Relaxed structures: MoPtNi

A uniaxial stress strained MoPtNi along [001]. Positive strain is tensile. Indices refer to the conventional cell of the ordered crystal (Imm2). The atoms and the rest of the lattice relaxed, so that the only stress is the imposed one.

MoPtNi (Imm2), -2% uniaxial strain along [001], relaxed in PBEsol (VASP):
{"group": "Imm2", "cell": {"a": 2.695, "b": 3.806, "c": 7.822}, "sites": [["Mo", "2a", 0, 0, 0.9973], ["Ni", "2a", 0, 0, 0.3353], ["Pt", "2a", 0, 0, 0.6674]]}

MoPtNi (Imm2), -1% uniaxial strain along [001], relaxed in PBEsol (VASP):
{"group": "Imm2", "cell": {"a": 2.696, "b": 3.78, "c": 7.902}, "sites": [["Mo", "2a", 0, 0, 0.9963], ["Ni", "2a", 0, 0, 0.336], ["Pt", "2a", 0, 0, 0.6677]]}

MoPtNi (Imm2), +1% uniaxial strain along [001], relaxed in PBEsol (VASP):
{"group": "Imm2", "cell": {"a": 2.696, "b": 3.731, "c": 8.062}, "sites": [["Mo", "2a", 0, 0, 0.9943], ["Ni", "2a", 0, 0, 0.3373], ["Pt", "2a", 0, 0, 0.6683]]}

MoPtNi (Imm2), +2% uniaxial strain along [001], relaxed in PBEsol (VASP):
{"group": "Imm2", "cell": {"a": 2.697, "b": 3.708, "c": 8.142}, "sites": [["Mo", "2a", 0, 0, 0.9934], ["Ni", "2a", 0, 0, 0.3379], ["Pt", "2a", 0, 0, 0.6687]]}

MoPtNi (Imm2), +2% uniaxial strain along [001], other dimensions held, relaxed in PBEsol (VASP):
{"group": "Imm2", "cell": {"a": 2.696, "b": 3.755, "c": 8.142}, "sites": [["Mo", "2a", 0, 0, 0.9939], ["Ni", "2a", 0, 0, 0.3378], ["Pt", "2a", 0, 0, 0.6683]]}
